Relaxed structures: Cd4Al6O12S

One point defect at a time was put into Cd4Al6O12S: Al vacancy; Cd vacancy; He interstitial. The perfect cell has 46 atoms. Its lattice was held, and the atoms relaxed.

Cd4Al6O12S (I-43m), relaxed in r2SCAN:
{"group": "I-43m", "cell": {"a": 8.843}, "sites": [["Al", "12d", 0, 0.25, 0.5], ["Cd", "8c", 0.1659, 0.1659, 0.1659], ["O", "24g", 0.0874, 0.3597, 0.6403], ["S", "2a", 0, 0, 0]]}

Cd4Al6O12S (I-43m), relaxed in PBEsol:
{"group": "I-43m", "cell": {"a": 8.833}, "sites": [["Al", "12d", 0, 0.25, 0.5], ["Cd", "8c", 0.1644, 0.1644, 0.1644], ["O", "24g", 0.0899, 0.3603, 0.6397], ["S", "2a", 0, 0, 0]]}

Cd4Al6O12S (I-43m), relaxed in r2SCAN+D4:
{"group": "I-43m", "cell": {"a": 8.819}, "sites": [["Al", "12d", 0, 0.25, 0.5], ["Cd", "8c", 0.1655, 0.1655, 0.1655], ["O", "24g", 0.0878, 0.3597, 0.6403], ["S", "2a", 0, 0, 0]]}

A neutral Al vacancy in Cd4Al6O12S (I-43m), 46-atom cell, spin-polarized, relaxed in r2SCAN:
{"group": "P-4", "cell": {"a": 8.843, "c": 8.843}, "sites": [["Al", "1a", 0, 0, 0], ["Al", "1c", 0.5, 0.5, 0], ["Al", "1d", 0.5, 0.5, 0.5], ["Al", "4h", 0.0082, 0.751, 0.7463], ["Al", "4h", 0.2521, 0.4898, 0.749], ["Cd", "4h", 0.153, 0.6686, 0.4199], ["Cd", "4h", 0.172, 0.3361, 0.0835], ["O", "4h", 0.0871, 0.1745, 0.585], ["O", "4h", 0.0911, 0.8679, 0.8825], ["O", "4h", 0.1393, 0.3498, 0.8351], ["O", "4h", 0.1448, 0.6332, 0.6658], ["O", "4h", 0.3537, 0.5803, 0.894], ["O", "4h", 0.3671, 0.4034, 0.6129], ["S", "2g", 0, 0.5, 0.2456]]}

A neutral Al vacancy in Cd4Al6O12S (I-43m), 46-atom cell, spin-polarized, relaxed in PBEsol:
{"group": "P-4", "cell": {"a": 8.833, "c": 8.833}, "sites": [["Al", "1a", 0, 0, 0], ["Al", "1c", 0.5, 0.5, 0], ["Al", "1d", 0.5, 0.5, 0.5], ["Al", "4h", 0.0078, 0.752, 0.7449], ["Al", "4h", 0.2518, 0.4903, 0.7489], ["Cd", "4h", 0.1519, 0.668, 0.4175], ["Cd", "4h", 0.1703, 0.337, 0.0848], ["O", "4h", 0.0909, 0.1733, 0.5863], ["O", "4h", 0.0932, 0.8685, 0.8819], ["O", "4h", 0.1381, 0.3508, 0.8374], ["O", "4h", 0.1442, 0.633, 0.6628], ["O", "4h", 0.3538, 0.583, 0.8937], ["O", "4h", 0.3686, 0.4014, 0.6144], ["S", "2g", 0, 0.5, 0.2455]]}

A neutral Al vacancy in Cd4Al6O12S (I-43m), 46-atom cell, spin-polarized, relaxed in r2SCAN+D4:
{"group": "P-4", "cell": {"a": 8.819, "c": 8.819}, "sites": [["Al", "1a", 0, 0, 0], ["Al", "1c", 0.5, 0.5, 0], ["Al", "1d", 0.5, 0.5, 0.5], ["Al", "4h", 0.009, 0.7519, 0.7453], ["Al", "4h", 0.2519, 0.489, 0.7486], ["Cd", "4h", 0.1518, 0.6696, 0.419], ["Cd", "4h", 0.1724, 0.3369, 0.0831], ["O", "4h", 0.0856, 0.1748, 0.5823], ["O", "4h", 0.0921, 0.8689, 0.8817], ["O", "4h", 0.1391, 0.3482, 0.8344], ["O", "4h", 0.1451, 0.6328, 0.6651], ["O", "4h", 0.3526, 0.5796, 0.8946], ["O", "4h", 0.3679, 0.4022, 0.6132], ["S", "2g", 0, 0.5, 0.2449]]}

A neutral Cd vacancy in Cd4Al6O12S (I-43m), 46-atom cell, spin-polarized, relaxed in r2SCAN:
{"group": "R3m", "cell": {"a": 12.505, "c": 15.316}, "sites": [["Al", "18c", 0.001, 0.2499, 0.249], ["Al", "18c", 0.0846, 0.416, 0.4164], ["Cd", "3a", 0, 0, 0.3351], ["Cd", "9b", 0.1029, 0.5515, 0.721], ["Cd", "9b", 0.1105, 0.2211, 0.5566], ["O", "9b", 0.0896, 0.1793, 0.2667], ["O", "9b", 0.0958, 0.1916, 0.7711], ["O", "9b", 0.1804, 0.3608, 0.4531], ["O", "9b", 0.1855, 0.371, 0.9548], ["O", "18c", 0.0013, 0.2776, 0.6371], ["O", "18c", 0.0041, 0.2792, 0.1369], ["S", "3a", 0, 0, 0.0222], ["S", "3a", 0, 0, 0.5002]]}

A neutral Cd vacancy in Cd4Al6O12S (I-43m), 46-atom cell, spin-polarized, relaxed in PBEsol:
{"group": "R3m", "cell": {"a": 12.492, "c": 15.299}, "sites": [["Al", "18c", 0.0009, 0.2497, 0.2493], ["Al", "18c", 0.0841, 0.4156, 0.4164], ["Cd", "3a", 0, 0, 0.3369], ["Cd", "9b", 0.1091, 0.5545, 0.7197], ["Cd", "9b", 0.1096, 0.2192, 0.556], ["O", "9b", 0.0891, 0.1783, 0.2688], ["O", "9b", 0.096, 0.192, 0.7732], ["O", "9b", 0.1796, 0.3592, 0.4533], ["O", "9b", 0.1842, 0.3683, 0.9557], ["O", "18c", 0.0015, 0.276, 0.6362], ["O", "18c", 0.0046, 0.2774, 0.1362], ["S", "3a", 0, 0, 0.0177], ["S", "3a", 0, 0, 0.5007]]}

A neutral Cd vacancy in Cd4Al6O12S (I-43m), 46-atom cell, spin-polarized, relaxed in r2SCAN+D4:
{"group": "R3m", "cell": {"a": 12.473, "c": 15.276}, "sites": [["Al", "18c", 0.0009, 0.2499, 0.2491], ["Al", "18c", 0.0848, 0.4162, 0.4166], ["Cd", "3a", 0, 0, 0.3355], ["Cd", "9b", 0.1041, 0.5521, 0.7207], ["Cd", "9b", 0.1102, 0.2204, 0.5565], ["O", "9b", 0.0895, 0.1791, 0.2668], ["O", "9b", 0.0953, 0.1905, 0.7719], ["O", "9b", 0.1802, 0.3603, 0.4531], ["O", "9b", 0.1854, 0.3708, 0.9551], ["O", "18c", 0.0015, 0.2774, 0.637], ["O", "18c", 0.0039, 0.2787, 0.1368], ["S", "3a", 0, 0, 0.0194], ["S", "3a", 0, 0, 0.5004]]}

A neutral He interstitial in Cd4Al6O12S (I-43m), 46-atom cell, relaxed in r2SCAN:
{"group": "R3m", "cell": {"a": 12.505, "c": 15.316}, "sites": [["Al", "18c", 0.0002, 0.2512, 0.7502], ["Al", "18c", 0.0006, 0.2499, 0.2501], ["Cd", "3a", 0, 0, 0.3379], ["Cd", "3a", 0, 0, 0.8299], ["Cd", "9b", 0.1103, 0.2205, 0.0527], ["Cd", "9b", 0.1111, 0.2222, 0.5559], ["He", "3a", 0, 0, 0.1678], ["O", "9b", 0.0912, 0.1823, 0.2723], ["O", "9b", 0.0917, 0.1834, 0.7683], ["O", "9b", 0.1844, 0.3687, 0.9549], ["O", "9b", 0.1844, 0.3689, 0.4559], ["O", "18c", 0.0035, 0.2791, 0.6377], ["O", "18c", 0.0042, 0.2775, 0.1374], ["S", "3a", 0, 0, 0.5029], ["S", "3a", 0, 0, 0.9937]]}

A neutral He interstitial in Cd4Al6O12S (I-43m), 46-atom cell, relaxed in PBEsol:
{"group": "R3m", "cell": {"a": 12.492, "c": 15.299}, "sites": [["Al", "18c", 0.0002, 0.2511, 0.7502], ["Al", "18c", 0.0006, 0.2499, 0.2501], ["Cd", "3a", 0, 0, 0.3393], ["Cd", "3a", 0, 0, 0.8317], ["Cd", "9b", 0.1094, 0.2188, 0.0522], ["Cd", "9b", 0.1101, 0.2201, 0.5554], ["He", "3a", 0, 0, 0.1675], ["O", "9b", 0.0905, 0.1811, 0.2735], ["O", "9b", 0.0911, 0.1821, 0.7696], ["O", "9b", 0.1833, 0.3666, 0.9552], ["O", "9b", 0.1834, 0.3668, 0.4564], ["O", "18c", 0.0036, 0.2775, 0.6369], ["O", "18c", 0.0043, 0.276, 0.1366], ["S", "3a", 0, 0, 0.5028], ["S", "3a", 0, 0, 0.9944]]}

A neutral He interstitial in Cd4Al6O12S (I-43m), 46-atom cell, relaxed in r2SCAN+D4:
{"group": "R3m", "cell": {"a": 12.473, "c": 15.276}, "sites": [["Al", "18c", 0.0002, 0.2513, 0.7502], ["Al", "18c", 0.0006, 0.2499, 0.2501], ["Cd", "3a", 0, 0, 0.3384], ["Cd", "3a", 0, 0, 0.8301], ["Cd", "9b", 0.1099, 0.2199, 0.0525], ["Cd", "9b", 0.1108, 0.2216, 0.5558], ["He", "3a", 0, 0, 0.1678], ["O", "9b", 0.0911, 0.1821, 0.2727], ["O", "9b", 0.0917, 0.1833, 0.7685], ["O", "9b", 0.1842, 0.3684, 0.955], ["O", "9b", 0.1843, 0.3686, 0.456], ["O", "18c", 0.0037, 0.279, 0.6375], ["O", "18c", 0.0043, 0.2773, 0.1373], ["S", "3a", 0, 0, 0.503], ["S", "3a", 0, 0, 0.9936]]}
